Relaxed structures: Na4AlVO6

In Na4AlVO6, every Na atom was replaced by Cu or Ag. Each began in the structure of Na4AlVO6, and the atoms and the lattice relaxed within its symmetry.

Ag4AlVO6 (F222), held on the lattice of Na4AlVO6, relaxed in PBE (VASP):
{"group": "F222", "cell": {"a": 6.383, "b": 8.827, "c": 18.068}, "sites": [["Ag", "8g", 0, 0, 0.2591], ["Ag", "8g", 0, 0, 0.4288], ["Ag", "8h", 0.25, 0.25, 0.009], ["Ag", "8h", 0.25, 0.25, 0.1779], ["Al", "8g", 0, 0, 0.0841], ["O", "8e", 0.1803, 0, 0], ["O", "8j", 0.0752, 0.25, 0.75], ["O", "16k", 0.0202, 0.2174, 0.8992], ["O", "16k", 0.2306, 0.0307, 0.8488], ["V", "8h", 0.25, 0.25, 0.6608]]}
